Relaxed structures: CoCN2

One point defect at a time was put into CoCN2: C vacancy; N-on-C antisite; H interstitial. The perfect cell has 32 atoms. Its lattice was held, and the atoms relaxed.

A neutral C vacancy in CoCN2 (P63/mmc), 32-atom cell, relaxed in r2SCAN:
{"group": "P-6m2", "cell": {"a": 5.976, "c": 9.147}, "sites": [["C", "1f", "2/3", "1/3", 0.5], ["C", "3j", 0.0042, 0.5021, 0], ["C", "3k", 0.1664, 0.3327, 0.5], ["Co", "2h", "1/3", "2/3", 0.251], ["Co", "6n", 0.3145, 0.1572, 0.2443], ["N", "2g", 0, 0, 0.1579], ["N", "2i", "2/3", "1/3", 0.3659], ["N", "6n", 0.0034, 0.5017, 0.1344], ["N", "6n", 0.1684, 0.3367, 0.3656]]}

A neutral C vacancy in CoCN2 (P63/mmc), 32-atom cell, relaxed in PBEsol:
{"group": "P-6m2", "cell": {"a": 5.876, "c": 9.157}, "sites": [["C", "1d", "1/3", "2/3", 0.5], ["C", "3j", 0.1643, 0.3286, 0], ["C", "3k", 0.3338, 0.1669, 0.5], ["Co", "2g", 0, 0, 0.2516], ["Co", "6n", 0.5086, 0.0171, 0.2431], ["N", "2h", "1/3", "2/3", 0.3652], ["N", "2i", "2/3", "1/3", 0.1607], ["N", "6n", 0.1648, 0.3296, 0.1353], ["N", "6n", 0.3282, 0.1641, 0.3648]]}

A neutral N-on-C antisite in CoCN2 (P63/mmc), 32-atom cell, relaxed in r2SCAN:
{"group": "Amm2", "cell": {"a": 9.147, "b": 5.976, "c": 10.35}, "sites": [["C", "2a", 0, 0, 0.1631], ["C", "2a", 0, 0, 0.6664], ["C", "2b", 0.5, 0, 0.3322], ["C", "4d", 0, 0.2465, 0.9143], ["C", "4e", 0.5, 0.2496, 0.5803], ["Co", "4c", 0.2488, 0, 0.4986], ["Co", "4c", 0.2588, 0, 0.9953], ["Co", "8f", 0.2534, 0.2417, 0.7506], ["N", "2b", 0.5, 0, 0.7948], ["N", "4c", 0.1344, 0, 0.1641], ["N", "4c", 0.1348, 0, 0.6654], ["N", "4c", 0.3655, 0, 0.8346], ["N", "4c", 0.3655, 0, 0.3321], ["N", "8f", 0.1348, 0.2487, 0.9147], ["N", "8f", 0.3654, 0.2499, 0.5808]]}

A neutral N-on-C antisite in CoCN2 (P63/mmc), 32-atom cell, relaxed in PBEsol:
{"group": "Amm2", "cell": {"a": 9.157, "b": 5.876, "c": 10.177}, "sites": [["C", "2a", 0, 0, 0.3343], ["C", "2a", 0, 0, 0.836], ["C", "2b", 0.5, 0, 0.6688], ["C", "4d", 0, 0.2462, 0.0857], ["C", "4e", 0.5, 0.2492, 0.4184], ["Co", "4c", 0.2489, 0, 0.5016], ["Co", "4c", 0.2587, 0, 0.0049], ["Co", "8f", 0.2528, 0.2427, 0.2502], ["N", "2b", 0.5, 0, 0.2023], ["N", "4c", 0.1353, 0, 0.8352], ["N", "4c", 0.1356, 0, 0.3352], ["N", "4c", 0.3646, 0, 0.6685], ["N", "4c", 0.3657, 0, 0.1655], ["N", "8f", 0.1356, 0.2489, 0.0855], ["N", "8f", 0.3645, 0.25, 0.9189]]}

A neutral H interstitial in CoCN2 (P63/mmc), 32-atom cell, spin-polarized, relaxed in r2SCAN:
33
Lattice="5.9757 0 0 -2.9879 5.1751 0 0 0 9.1471" pbc="T T T"
N 3.043 1.882 1.036
N -1.447 4.518 1.12
N 1.464 4.516 1.107
N 0.018 1.876 1.212
C 2.911 1.713 2.233
C -1.476 4.32 2.31
C 1.525 4.323 2.302
C -0.016 1.768 2.406
N 2.794 1.543 3.443
N -1.514 4.146 3.544
N 1.597 4.15 3.52
N -0.031 1.664 3.649
Co -0.02 5.052 4.507
Co 4.391 2.426 4.557
Co 1.493 2.515 4.588
Co 2.938 5.097 4.591
N 4.372 0.735 5.507
N 2.997 3.349 5.54
N 1.315 0.86 5.643
N 0.235 3.47 5.748
H -0.387 2.712 6.068
C 4.129 0.305 6.78
C 3.063 3.433 6.785
C 1.459 0.897 6.861
C 0.484 4.192 6.888
N 4.392 0.864 7.967
N 3.106 3.558 7.979
N 1.616 0.943 8.071
N 0.112 3.789 8.086
Co -1.222 2.57 8.88
Co 3.048 0.149 9.141
Co -0.036 0.205 9.089
Co 1.453 2.714 9.11

A neutral H interstitial in CoCN2 (P63/mmc), 32-atom cell, spin-polarized, relaxed in PBEsol:
33
Lattice="5.8756 0 0 -2.9378 5.0884 0 0 0 9.1567" pbc="T T T"
Co 2.999 0.089 0.02
N 3.008 1.821 0.989
N -1.449 4.318 1.049
N 0.052 1.751 1.06
N 1.53 4.309 1.051
C 2.929 1.687 2.217
C -0.01 1.729 2.297
C -1.479 4.211 2.277
C 1.502 4.261 2.288
N 2.829 1.576 3.448
N -0.058 1.707 3.547
N -1.52 4.119 3.517
N 1.467 4.203 3.526
Co 4.264 2.409 4.534
Co -0.04 5.012 4.53
Co 5.818 0.012 4.618
Co 1.488 2.519 4.571
N 1.425 0.837 5.617
N 4.29 0.762 5.573
N 2.966 3.37 5.618
N 0.204 3.472 5.756
H -0.45 2.697 6.025
C 4.052 0.33 6.859
C 1.491 0.868 6.859
C 3.012 3.384 6.855
C 0.451 4.127 6.94
N 1.488 0.923 8.104
N 4.392 0.852 8.093
N 3.016 3.437 8.098
N 0.125 3.616 8.15
Co -1.336 2.588 8.97
Co 0.004 0.09 9.11
Co 1.484 2.632 9.124
